Relaxed structures: Y4Zn3In

One point defect at a time was put into Y4Zn3In: Zn vacancy (8-fold site); He interstitial. The perfect cell has 32 atoms. Its lattice was held, and the atoms relaxed.

A neutral Zn vacancy (8-fold site) in Y4Zn3In (R-3m), 32-atom cell, relaxed in r2SCAN:
{"group": "R-3m", "cell": {"a": 10.227, "c": 25.106}, "sites": [["In", "3b", 0, 0, 0.5], ["In", "9d", 0, 0.5, 0.5], ["Y", "6c", 0, 0, 0.1176], ["Y", "6c", 0, 0, 0.3701], ["Y", "18h", 0.0006, 0.5003, 0.8796], ["Y", "18h", 0.0008, 0.5004, 0.6296], ["Zn", "6c", 0, 0, 0.2493], ["Zn", "9e", 0, 0.5, 0], ["Zn", "18h", 0.0004, 0.5002, 0.2499]]}

A neutral Zn vacancy (8-fold site) in Y4Zn3In (R-3m), 32-atom cell, relaxed in PBEsol:
{"group": "R-3m", "cell": {"a": 10.101, "c": 24.812}, "sites": [["In", "3b", 0, 0, 0.5], ["In", "9d", 0, 0.5, 0.5], ["Y", "6c", 0, 0, 0.1174], ["Y", "6c", 0, 0, 0.3701], ["Y", "18h", 0.001, 0.5005, 0.6296], ["Y", "18h", 0.0011, 0.5005, 0.8795], ["Zn", "6c", 0, 0, 0.2488], ["Zn", "9e", 0, 0.5, 0], ["Zn", "18h", 0.0027, 0.5013, 0.2488]]}

A neutral He interstitial in Y4Zn3In (R-3m), 32-atom cell, relaxed in r2SCAN:
33
Lattice="-5.1133 8.8566 0 -5.1133 -8.8566 0 0 5.9044 8.3687" pbc="T T T"
Zn -7.672 4.405 0.014
Zn -2.595 4.43 0.005
Zn -5.121 -0.027 0.059
Y -5.173 -5.759 0.879
Y -7.671 -1.533 0.982
Y -2.573 -1.528 0.986
Y -5.1 2.926 0.952
He -9.987 1.418 1.95
Zn -5.123 -2.949 2.106
Zn -2.611 1.434 2.131
Zn -5.123 5.793 2.145
Zn -7.47 1.443 2.159
Y -5.091 -0.071 3.079
Y -7.693 4.38 3.057
Y -2.56 4.374 3.069
Y -5.159 8.695 3.161
In -5.132 2.893 4.185
In -2.552 7.312 4.234
In -7.698 7.292 4.254
In -5.126 11.784 4.266
Y -5.129 -2.98 5.363
Y -7.684 1.422 5.38
Y -2.568 1.425 5.374
Y -5.115 5.838 5.392
Zn -5.119 -0.015 6.266
Zn -7.707 4.386 6.316
Zn -2.542 4.391 6.322
Zn -5.125 8.79 6.338
Y -5.111 2.973 7.412
Y -7.677 7.337 7.469
Y -2.563 7.329 7.47
Y -5.135 11.753 7.479
Zn -5.148 14.629 8.304

A neutral He interstitial in Y4Zn3In (R-3m), 32-atom cell, relaxed in PBEsol:
33
Lattice="-5.0507 8.748 0 -5.0507 -8.748 0 0 5.832 8.2708" pbc="T T T"
Zn -7.588 4.345 0.018
Zn -2.565 4.381 0.011
Zn -5.066 -0.022 0.068
Y -5.128 -5.69 0.885
Y -5.033 2.897 0.935
Y -7.576 -1.517 0.97
Y -2.548 -1.513 0.979
He -9.781 1.366 1.872
Zn -5.069 -2.915 2.091
Zn -2.567 1.422 2.114
Zn -5.06 5.734 2.132
Zn -7.336 1.432 2.163
Y -7.603 4.336 3.022
Y -2.538 4.326 3.038
Y -5.015 -0.08 3.053
Y -5.11 8.602 3.123
In -5.077 2.856 4.131
In -7.596 7.201 4.217
In -2.531 7.233 4.179
In -5.067 11.632 4.205
Y -5.072 -2.943 5.289
Y -7.592 1.408 5.324
Y -2.546 1.411 5.316
Y -5.049 5.76 5.336
Zn -5.059 -0.021 6.197
Zn -7.621 4.339 6.233
Zn -2.503 4.34 6.242
Zn -5.072 8.681 6.247
Y -5.05 2.937 7.325
Y -2.537 7.244 7.379
Y -7.587 7.251 7.383
Y -5.076 11.604 7.392
Zn -0.056 5.687 8.182
